Relaxed structures: PtCoO2

Hydrostatic pressure was applied to PtCoO2. The atoms and the lattice relaxed at each pressure.

PtCoO2 (R-3m), at 5 GPa, relaxed in r2SCAN (VASP):
{"group": "R-3m", "cell": {"a": 2.803, "c": 17.786}, "sites": [["Co", "3b", 0, 0, 0.5], ["O", "6c", 0, 0, 0.1121], ["Pt", "3a", 0, 0, 0]]}

PtCoO2 (R-3m), at 5 GPa, relaxed in PBEsol (VASP):
{"group": "R-3m", "cell": {"a": 2.786, "c": 17.689}, "sites": [["Co", "3b", 0, 0, 0.5], ["O", "6c", 0, 0, 0.112], ["Pt", "3a", 0, 0, 0]]}

PtCoO2 (R-3m), at 10 GPa, relaxed in r2SCAN (VASP):
{"group": "R-3m", "cell": {"a": 2.784, "c": 17.732}, "sites": [["Co", "3b", 0, 0, 0.5], ["O", "6c", 0, 0, 0.1119], ["Pt", "3a", 0, 0, 0]]}

PtCoO2 (R-3m), at 10 GPa, relaxed in PBEsol (VASP):
{"group": "R-3m", "cell": {"a": 2.766, "c": 17.639}, "sites": [["Co", "3b", 0, 0, 0.5], ["O", "6c", 0, 0, 0.1118], ["Pt", "3a", 0, 0, 0]]}

PtCoO2 (R-3m), at 15 GPa, relaxed in r2SCAN (VASP):
{"group": "R-3m", "cell": {"a": 2.765, "c": 17.682}, "sites": [["Co", "3b", 0, 0, 0.5], ["O", "6c", 0, 0, 0.1118], ["Pt", "3a", 0, 0, 0]]}

PtCoO2 (R-3m), at 15 GPa, relaxed in PBEsol (VASP):
{"group": "R-3m", "cell": {"a": 2.748, "c": 17.593}, "sites": [["Co", "3b", 0, 0, 0.5], ["O", "6c", 0, 0, 0.1117], ["Pt", "3a", 0, 0, 0]]}
